Crystal record: Hf3Fe3PbGe2 (P-62m)

Hf3Fe3PbGe2 was modelled from ScFeGe (P-62m) by replacing Sc by Hf, then replacing 33.3% of the Ge by Pb in an ordered pattern.

How was it computed?
PBEsol: plane-wave DFT (VASP), gave the structure
SevenNet-0: machine-learned potential, relaxed for itself
MS2: meta-GGA DFT (GPAW), at the PBEsol geometry

Computing times, on virtual CPUs of a shared server
Method | k-points | One run
PBEsol (VASP) | 6×6×9 | not given
MS2 (GPAW) | 6×6×9 | 4.5 min on 6 CPUs
SevenNet-0 | n/a | under 1 s on 1 CPU
One run is the wall time to compute the 9-atom cell from scratch, at fixed geometry with those k-points, plus any analysis of its bands, orbitals and charges, which differs between methods.

The density of states is a broadened average over interpolated bands, and can be 20% or more from the value at the Fermi level itself. The properties listed below are for a state with no moment on Fe.

Where are the atoms?
data_Hf3Fe3PbGe2
_symmetry_space_group_name_H-M 'P-62m'
_symmetry_Int_Tables_number 189
_cell_length_a 6.406
_cell_length_b 6.406
_cell_length_c 4.004
_cell_angle_alpha 90
_cell_angle_beta 90
_cell_angle_gamma 120
loop_
_atom_site_label
_atom_site_fract_x
_atom_site_fract_y
_atom_site_fract_z
Hf1 0 0.5361 0.5
Fe1 0 0.2543 0
Pb1 0 0 0.5
Ge1 0.3333 0.6667 0

What does the calculation predict?
Property | PBEsol | SevenNet-0 | MS2
Formation energy (eV/atom) | −0.357 | −0.343 | n/a
Volume per atom (Å³) | 15.81 | 16.53 | n/a
Bulk modulus (GPa) | n/a | 103 | n/a
Density of states within 0.4 eV of E_F (states/eV per atom) | 0.76 | n/a | 0.56

It has no band gap in PBEsol, and the states at the Fermi level are mainly Fe d.

What is known of its stability?
At 0 K, SevenNet-0 finds it unstable, with imaginary vibration in a supercell of 72 atoms (down to 31i cm⁻¹).